PbSrAsSbO6 (F-43m)

PbSrAsSbO6 was modelled from BaSrBiSbO6 (F-43m) by replacing Ba by Pb, then replacing Bi by As.

The geometry is from HSE06 (VASP, 520 eV cutoff) under symmetry constraints. Values from r2SCAN (VASP) and the machine-learned potential MACE-MPA-0 follow a separate relaxation.

Computing times, on virtual CPUs of a shared Intel Xeon server
Method | k-points | One run
HSE06 (VASP) | 3×3×3 | 6.5 min on 4 CPUs
r2SCAN (VASP) | 5×5×5 | 98 s on 1 CPU
HLE17 (VASP) | 5×5×5 | 2.4 min on 1 CPU
MACE-MPA-0 | n/a | under 1 s on 1 CPU
One run is the wall time to compute the 10-atom cell from scratch, at fixed geometry with those k-points, plus any analysis of its bands, orbitals and charges, which differs between methods. Semilocal runs correct the energies, forces and stresses of HSE06 (VASP) for a coarse k-mesh, and a single run's time leaves them out.

A machine-learned potential finds that this structure, once disturbed, distorts and gains at least 39 meV per atom. Spin-orbit coupling is left out of the properties listed below, though the crystal holds Pb and Sb. The HSE06 k-mesh is coarse, which can put its gap about 0.05 eV off.

The crystal is cubic (F-43m). Its primitive cell in extended XYZ format, in Å:
10
Lattice="0 4.0514 4.0514 4.0514 0 4.0514 4.0514 4.0514 0" pbc="T T T"
O 7.927 6.077 6.077
O 6.077 6.077 4.227
O 4.227 6.077 6.077
O 6.077 6.077 7.927
O 6.077 7.927 6.077
O 6.077 4.227 6.077
Sr 4.051 4.051 4.051
Sb 2.026 2.026 2.026
Pb 0 0 0
As 6.077 6.077 6.077

Band gap (eV): HSE06 gives 1.38, r2SCAN gives 0.69
Formation energy (eV/atom): HSE06 gives −1.505, r2SCAN gives −1.682, MACE-MPA-0 gives −1.648
Volume per atom (Å³): HSE06 gives 13.30, r2SCAN gives 13.34, MACE-MPA-0 gives 13.97
Harmonic-mean electron mass (m_e): HSE06 gives 0.264, r2SCAN gives 0.246

In HSE06 the gap is indirect. In ABINIT, PBEsol gives a band gap of 0.45 eV (while in VASP it gives 0.27 eV). PBEsol in the program VASP disagrees on the band gap, giving 0.27 eV.

At 0 K, PBEsol in the program VASP finds it unstable, with imaginary vibration at the zone centre (down to 150i cm⁻¹).